Relaxed structures: PdSn4

Films of PdSn4 with (001) faces were cut to different thicknesses. Each has the bulk's composition, and bare surfaces. The in-plane lattice was held at the bulk's, and all atoms relaxed.

The (001) surface of PdSn4 (Ccce), 6.4 Å film, relaxed in PBEsol (VASP):
10
Lattice="6.5593 0.0002 0 -3.1506 5.6039 0 0 0 18.3828" pbc="T T F"
Sn 0.145 2.342 6.73
Sn 3.195 3.223 6.73
Pd 3.374 5.585 7.837
Sn 4.195 1.101 8.521
Sn -0.856 4.464 8.521
Sn 0.72 1.662 9.862
Sn 2.62 3.903 9.862
Pd 4.949 2.783 10.546
Sn 4.77 0.421 11.653
Sn -1.431 5.144 11.653

The (001) surface of PdSn4 (Ccce), 12.8 Å film, relaxed in PBEsol (VASP):
20
Lattice="6.5593 0.0002 0 -3.1506 5.6039 0 0 0 24.7929" pbc="T T F"
Sn 0.144 2.309 6.632
Sn 3.196 3.256 6.632
Pd 3.374 5.585 7.848
Sn 4.2 1.193 8.601
Sn -0.861 4.372 8.601
Sn 0.668 1.726 9.755
Sn 2.671 3.839 9.755
Pd 4.949 2.783 10.856
Sn 4.73 0.211 11.832
Sn -1.391 5.354 11.832
Sn 0.185 2.552 12.961
Sn 3.155 3.013 12.961
Pd 3.374 5.585 13.937
Sn 4.246 1.038 15.038
Sn -0.907 4.528 15.038
Sn 0.714 1.57 16.192
Sn 2.625 3.995 16.192
Pd 4.949 2.783 16.944
Sn 4.771 0.454 18.161
Sn -1.432 5.111 18.161
